Relaxed structures: In3Al2P2As3

Shear strain was applied to In3Al2P2As3 between [100] and [001]. The strain is the decrease of the right angle between them, in hundredths of a radian. Indices refer to the conventional cell of the ordered crystal (Imm2). On the tetragonal axes of the simpler crystal in which P and As aren't told apart, [001] is of the type <001> and [100] is of the type <100>. Only the atoms relaxed in the strained cells.

In3Al2P2As3 (Imm2), relaxed in optB88-vdW (VASP):
{"group": "Imm2", "cell": {"a": 4.163, "b": 4.176, "c": 29.552}, "sites": [["Al", "2b", 0, 0.5, 0.4498], ["Al", "2b", 0, 0.5, 0.8561], ["As", "2a", 0, 0, 0.2002], ["As", "2a", 0, 0, 0.4031], ["As", "2a", 0, 0, 0.8099], ["In", "2b", 0, 0.5, 0.0437], ["In", "2b", 0, 0.5, 0.2546], ["In", "2b", 0, 0.5, 0.6456], ["P", "2a", 0, 0, 0.5947], ["P", "2a", 0, 0, 0.9923]]}

In3Al2P2As3 (Imm2), relaxed in MS0 (VASP):
{"group": "Imm2", "cell": {"a": 4.135, "b": 4.148, "c": 29.391}, "sites": [["Al", "2a", 0, 0, 0.4498], ["Al", "2a", 0, 0, 0.8556], ["As", "2b", 0, 0.5, 0.2003], ["As", "2b", 0, 0.5, 0.4028], ["As", "2b", 0, 0.5, 0.8092], ["In", "2a", 0, 0, 0.0442], ["In", "2a", 0, 0, 0.2545], ["In", "2a", 0, 0, 0.646], ["P", "2b", 0, 0.5, 0.5951], ["P", "2b", 0, 0.5, 0.9927]]}

In3Al2P2As3 (Imm2), relaxed in BLYP (SIESTA):
{"group": "Imm2", "cell": {"a": 4.255, "b": 4.269, "c": 30.249}, "sites": [["Al", "2a", 0, 0, 0.4496], ["Al", "2a", 0, 0, 0.8559], ["As", "2b", 0, 0.5, 0.2004], ["As", "2b", 0, 0.5, 0.4029], ["As", "2b", 0, 0.5, 0.8098], ["In", "2a", 0, 0, 0.0438], ["In", "2a", 0, 0, 0.2547], ["In", "2a", 0, 0, 0.6459], ["P", "2b", 0, 0.5, 0.5949], ["P", "2b", 0, 0.5, 0.9922]]}

In3Al2P2As3 (Imm2), +1.5% shear strain between [100] and [001], relaxed in HSE06 (our DFT code):
{"group": "Cm", "cell": {"a": 29.538, "b": 4.139, "c": 4.129, "beta": 97.17}, "sites": [["Al", "2a", 0.0502, 0, 0.55], ["Al", "2a", 0.1443, 0.5, 0.142], ["As", "2a", 0.0971, 0.5, 0.5979], ["As", "2a", 0.1907, 0, 0.1905], ["As", "2a", 0.2998, 0.5, 0.8026], ["In", "2a", 0.2456, 0, 0.7415], ["In", "2a", 0.3542, 0.5, 0.3535], ["In", "2a", 0.4559, 0, 0.955], ["P", "2a", 0.0073, 0, 0.0095], ["P", "2a", 0.405, 0, 0.4076]]}

In3Al2P2As3 (Imm2), +1.5% shear strain between [100] and [001], relaxed in PBEsol (our DFT code):
{"group": "Cm", "cell": {"a": 29.385, "b": 4.132, "c": 4.122, "beta": 97.2}, "sites": [["Al", "2a", 0.0501, 0, 0.5496], ["Al", "2a", 0.1443, 0.5, 0.1417], ["As", "2a", 0.097, 0.5, 0.5977], ["As", "2a", 0.1907, 0, 0.1905], ["As", "2a", 0.2998, 0.5, 0.8031], ["In", "2a", 0.2457, 0, 0.7414], ["In", "2a", 0.3543, 0.5, 0.3539], ["In", "2a", 0.4559, 0, 0.9549], ["P", "2a", 0.0072, 0, 0.0095], ["P", "2a", 0.405, 0, 0.4077]]}

In3Al2P2As3 (Imm2), +1.5% shear strain between [100] and [001], relaxed in r2SCAN (our DFT code):
{"group": "Cm", "cell": {"a": 29.527, "b": 4.14, "c": 4.13, "beta": 97.18}, "sites": [["Al", "2a", 0.0504, 0, 0.5503], ["Al", "2a", 0.1443, 0.5, 0.1419], ["As", "2a", 0.0972, 0.5, 0.5979], ["As", "2a", 0.1904, 0, 0.1899], ["As", "2a", 0.2996, 0.5, 0.8026], ["In", "2a", 0.2455, 0, 0.7409], ["In", "2a", 0.3541, 0.5, 0.3535], ["In", "2a", 0.456, 0, 0.9553], ["P", "2a", 0.0075, 0, 0.01], ["P", "2a", 0.405, 0, 0.4078]]}

In3Al2P2As3 (Imm2), +1.5% shear strain between [100] and [001], relaxed in MS0 (VASP):
{"group": "Cm", "cell": {"a": 29.618, "b": 4.148, "c": 4.135, "beta": 97.16}, "sites": [["Al", "2a", 0.0502, 0, 0.5503], ["Al", "2a", 0.1444, 0.5, 0.1422], ["As", "2a", 0.0972, 0.5, 0.5979], ["As", "2a", 0.1908, 0, 0.189], ["As", "2a", 0.2997, 0.5, 0.8056], ["In", "2a", 0.2456, 0, 0.7394], ["In", "2a", 0.3541, 0.5, 0.3572], ["In", "2a", 0.4558, 0, 0.9526], ["P", "2a", 0.0073, 0, 0.0096], ["P", "2a", 0.4049, 0, 0.4062]]}

In3Al2P2As3 (Imm2), +3% shear strain between [100] and [001], relaxed in HSE06 (our DFT code):
{"group": "Cm", "cell": {"a": 29.479, "b": 4.139, "c": 4.129, "beta": 96.33}, "sites": [["Al", "2a", 0.0502, 0, 0.5497], ["Al", "2a", 0.1443, 0.5, 0.1398], ["As", "2a", 0.0971, 0.5, 0.5986], ["As", "2a", 0.1907, 0, 0.1903], ["As", "2a", 0.2997, 0.5, 0.8055], ["In", "2a", 0.2456, 0, 0.7373], ["In", "2a", 0.3542, 0.5, 0.3528], ["In", "2a", 0.456, 0, 0.9541], ["P", "2a", 0.0072, 0, 0.0118], ["P", "2a", 0.405, 0, 0.4102]]}

In3Al2P2As3 (Imm2), +3% shear strain between [100] and [001], relaxed in PBEsol (our DFT code):
{"group": "Cm", "cell": {"a": 29.326, "b": 4.132, "c": 4.122, "beta": 96.36}, "sites": [["Al", "2a", 0.0501, 0, 0.5492], ["Al", "2a", 0.1443, 0.5, 0.1392], ["As", "2a", 0.097, 0.5, 0.5984], ["As", "2a", 0.1907, 0, 0.1903], ["As", "2a", 0.2998, 0.5, 0.8063], ["In", "2a", 0.2457, 0, 0.7372], ["In", "2a", 0.3543, 0.5, 0.3534], ["In", "2a", 0.4559, 0, 0.9539], ["P", "2a", 0.0072, 0, 0.0117], ["P", "2a", 0.405, 0, 0.4104]]}

In3Al2P2As3 (Imm2), +3% shear strain between [100] and [001], relaxed in r2SCAN (our DFT code):
{"group": "Cm", "cell": {"a": 29.467, "b": 4.14, "c": 4.13, "beta": 96.33}, "sites": [["Al", "2a", 0.0504, 0, 0.5502], ["Al", "2a", 0.1443, 0.5, 0.1395], ["As", "2a", 0.0972, 0.5, 0.5985], ["As", "2a", 0.1904, 0, 0.1894], ["As", "2a", 0.2996, 0.5, 0.8055], ["In", "2a", 0.2455, 0, 0.7364], ["In", "2a", 0.3541, 0.5, 0.3529], ["In", "2a", 0.4561, 0, 0.9546], ["P", "2a", 0.0075, 0, 0.0124], ["P", "2a", 0.405, 0, 0.4106]]}

In3Al2P2As3 (Imm2), +3% shear strain between [100] and [001], relaxed in MS0 (VASP):
{"group": "Cm", "cell": {"a": 29.559, "b": 4.148, "c": 4.135, "beta": 96.32}, "sites": [["Al", "2a", 0.0502, 0, 0.5493], ["Al", "2a", 0.1445, 0.5, 0.139], ["As", "2a", 0.0972, 0.5, 0.5976], ["As", "2a", 0.1908, 0, 0.1902], ["As", "2a", 0.2997, 0.5, 0.8079], ["In", "2a", 0.2456, 0, 0.7376], ["In", "2a", 0.3541, 0.5, 0.3559], ["In", "2a", 0.4558, 0, 0.9521], ["P", "2a", 0.0073, 0, 0.0112], ["P", "2a", 0.4049, 0, 0.409]]}

In3Al2P2As3 (Imm2), +4.5% shear strain between [100] and [001], relaxed in HSE06 (our DFT code):
{"group": "Cm", "cell": {"a": 29.422, "b": 4.139, "c": 4.13, "beta": 95.48}, "sites": [["Al", "2a", 0.0503, 0, 0.5494], ["Al", "2a", 0.1443, 0.5, 0.1375], ["As", "2a", 0.0971, 0.5, 0.5994], ["As", "2a", 0.1907, 0, 0.19], ["As", "2a", 0.2997, 0.5, 0.8084], ["In", "2a", 0.2457, 0, 0.7331], ["In", "2a", 0.3542, 0.5, 0.3522], ["In", "2a", 0.456, 0, 0.9532], ["P", "2a", 0.0072, 0, 0.014], ["P", "2a", 0.4049, 0, 0.4128]]}

In3Al2P2As3 (Imm2), +4.5% shear strain between [100] and [001], relaxed in PBEsol (our DFT code):
{"group": "Cm", "cell": {"a": 29.268, "b": 4.132, "c": 4.123, "beta": 95.51}, "sites": [["Al", "2a", 0.0501, 0, 0.5487], ["Al", "2a", 0.1443, 0.5, 0.1367], ["As", "2a", 0.097, 0.5, 0.599], ["As", "2a", 0.1906, 0, 0.19], ["As", "2a", 0.2997, 0.5, 0.8096], ["In", "2a", 0.2457, 0, 0.7328], ["In", "2a", 0.3543, 0.5, 0.3532], ["In", "2a", 0.456, 0, 0.953], ["P", "2a", 0.0072, 0, 0.0139], ["P", "2a", 0.405, 0, 0.4131]]}

In3Al2P2As3 (Imm2), +4.5% shear strain between [100] and [001], relaxed in r2SCAN (our DFT code):
{"group": "Cm", "cell": {"a": 29.41, "b": 4.14, "c": 4.131, "beta": 95.49}, "sites": [["Al", "2a", 0.0504, 0, 0.5502], ["Al", "2a", 0.1443, 0.5, 0.1372], ["As", "2a", 0.0972, 0.5, 0.5992], ["As", "2a", 0.1904, 0, 0.1888], ["As", "2a", 0.2996, 0.5, 0.8084], ["In", "2a", 0.2455, 0, 0.7319], ["In", "2a", 0.3541, 0.5, 0.3523], ["In", "2a", 0.4561, 0, 0.9538], ["P", "2a", 0.0075, 0, 0.0149], ["P", "2a", 0.405, 0, 0.4134]]}

In3Al2P2As3 (Imm2), +4.5% shear strain between [100] and [001], relaxed in optB88-vdW (VASP):
{"group": "Cm", "cell": {"a": 29.666, "b": 4.176, "c": 4.164, "beta": 95.48}, "sites": [["Al", "2a", 0.0502, 0, 0.5497], ["Al", "2a", 0.144, 0.5, 0.1357], ["As", "2a", 0.0969, 0.5, 0.5979], ["As", "2a", 0.19, 0, 0.187], ["As", "2a", 0.2997, 0.5, 0.8102], ["In", "2a", 0.2454, 0, 0.7304], ["In", "2a", 0.3545, 0.5, 0.3547], ["In", "2a", 0.4563, 0, 0.955], ["P", "2a", 0.0077, 0, 0.0149], ["P", "2a", 0.4053, 0, 0.4145]]}

In3Al2P2As3 (Imm2), +4.5% shear strain between [100] and [001], relaxed in MS0 (VASP):
{"group": "Cm", "cell": {"a": 29.502, "b": 4.148, "c": 4.136, "beta": 95.47}, "sites": [["Al", "2a", 0.0502, 0, 0.5498], ["Al", "2a", 0.1445, 0.5, 0.1374], ["As", "2a", 0.0972, 0.5, 0.5989], ["As", "2a", 0.1907, 0, 0.1917], ["As", "2a", 0.2996, 0.5, 0.8076], ["In", "2a", 0.2456, 0, 0.7356], ["In", "2a", 0.3541, 0.5, 0.3512], ["In", "2a", 0.4559, 0, 0.952], ["P", "2a", 0.0073, 0, 0.0141], ["P", "2a", 0.4049, 0, 0.4118]]}

In3Al2P2As3 (Imm2), +4.5% shear strain between [100] and [001], relaxed in BLYP (SIESTA):
{"group": "Cm", "cell": {"a": 30.361, "b": 4.268, "c": 4.256, "beta": 95.47}, "sites": [["Al", "2a", 0.0505, 0, 0.5496], ["Al", "2a", 0.1441, 0.5, 0.137], ["As", "2a", 0.0971, 0.5, 0.5977], ["As", "2a", 0.1901, 0, 0.1883], ["As", "2a", 0.2995, 0.5, 0.8084], ["In", "2a", 0.2454, 0, 0.7335], ["In", "2a", 0.3542, 0.5, 0.3545], ["In", "2a", 0.4562, 0, 0.9553], ["P", "2a", 0.0077, 0, 0.013], ["P", "2a", 0.4051, 0, 0.4129]]}
